Relaxed structures: CdHgGeSe4

One point defect at a time was put into CdHgGeSe4: Hg vacancy; Cd-on-Hg antisite. The perfect cell has 35 atoms. Its lattice was held, and the atoms relaxed.

CdHgGeSe4 (I-4), relaxed in r2SCAN (VASP):
{"group": "I-4", "cell": {"a": 5.752, "c": 11.5}, "sites": [["Cd", "2d", 0, 0.5, 0.75], ["Ge", "2c", 0, 0.5, 0.25], ["Hg", "2a", 0, 0, 0], ["Se", "8g", 0.1949, 0.7582, 0.3791]]}

A neutral Hg vacancy in CdHgGeSe4 (I-4), 35-atom cell, spin-polarized, relaxed in r2SCAN (VASP):
{"group": "I-4", "cell": {"a": 12.862, "c": 11.5}, "sites": [["Cd", "2c", 0, 0.5, 0.25], ["Cd", "8g", 0.098, 0.8024, 0.743], ["Ge", "2d", 0, 0.5, 0.75], ["Ge", "8g", 0.0955, 0.8037, 0.2519], ["Hg", "8g", 0.0986, 0.3096, 0.5006], ["Se", "8g", 0.0308, 0.1411, 0.3897], ["Se", "8g", 0.031, 0.673, 0.1224], ["Se", "8g", 0.0526, 0.1178, 0.8762], ["Se", "8g", 0.0706, 0.6265, 0.6214], ["Se", "8g", 0.2331, 0.7421, 0.3722]]}

A neutral Hg vacancy in CdHgGeSe4 (I-4), 35-atom cell, spin-polarized, relaxed in PBEsol (GPAW):
{"group": "I-4", "cell": {"a": 12.686, "c": 11.3}, "sites": [["Cd", "2c", 0, 0.5, 0.25], ["Cd", "8g", 0.0973, 0.8025, 0.745], ["Ge", "2d", 0, 0.5, 0.75], ["Ge", "8g", 0.0958, 0.8037, 0.2498], ["Hg", "8g", 0.0982, 0.3077, 0.501], ["Se", "8g", 0.0273, 0.6717, 0.118], ["Se", "8g", 0.0307, 0.1362, 0.3915], ["Se", "8g", 0.0523, 0.1212, 0.8829], ["Se", "8g", 0.0747, 0.6275, 0.6188], ["Se", "8g", 0.2327, 0.7378, 0.3756]]}

A neutral Cd-on-Hg antisite in CdHgGeSe4 (I-4), 35-atom cell, relaxed in r2SCAN (VASP):
{"group": "I-4", "cell": {"a": 12.862, "c": 11.5}, "sites": [["Cd", "2a", 0, 0, 0], ["Cd", "2c", 0, 0.5, 0.25], ["Cd", "8g", 0.1, 0.7996, 0.7499], ["Ge", "2d", 0, 0.5, 0.75], ["Ge", "8g", 0.0997, 0.8002, 0.2498], ["Hg", "8g", 0.1002, 0.2999, 0.5001], ["Se", "8g", 0.0298, 0.1358, 0.3791], ["Se", "8g", 0.0357, 0.6704, 0.1209], ["Se", "8g", 0.064, 0.6296, 0.6209], ["Se", "8g", 0.0699, 0.1629, 0.8794], ["Se", "8g", 0.2293, 0.7359, 0.3787]]}

A neutral Cd-on-Hg antisite in CdHgGeSe4 (I-4), 35-atom cell, relaxed in PBEsol (GPAW):
{"group": "I-4", "cell": {"a": 12.686, "c": 11.3}, "sites": [["Cd", "2a", 0, 0, 0], ["Cd", "2c", 0, 0.5, 0.25], ["Cd", "8g", 0.1, 0.7997, 0.7501], ["Ge", "2d", 0, 0.5, 0.75], ["Ge", "8g", 0.0995, 0.8002, 0.2496], ["Hg", "8g", 0.1002, 0.3, 0.5002], ["Se", "8g", 0.0302, 0.1316, 0.3827], ["Se", "8g", 0.0315, 0.67, 0.1172], ["Se", "8g", 0.0682, 0.63, 0.6175], ["Se", "8g", 0.0694, 0.1665, 0.8833], ["Se", "8g", 0.2295, 0.7318, 0.382]]}
